Relaxed structures: LiTaO3

In LiTaO3, every Li atom was replaced by H, Na or K. Each began in the structure of LiTaO3, and the atoms and the lattice relaxed within its symmetry.

HTaO3 (R-3), unstable to distortion according to a learned potential, relaxed in PBEsol (VASP):
{"group": "R-3", "cell": {"a": 4.933, "c": 16.068}, "sites": [["H", "6c", 0, 0, 0.4306], ["O", "18f", 0.0108, 0.3603, 0.1013], ["Ta", "6c", 0, 0, 0.1472]]}

NaTaO3 (R-3), relaxed in PBEsol (VASP):
{"group": "R-3", "cell": {"a": 5.337, "c": 15.695}, "sites": [["Na", "6c", 0, 0, 0.3593], ["O", "18f", 0.0119, 0.3986, 0.4284], ["Ta", "6c", 0, 0, 0.153]]}
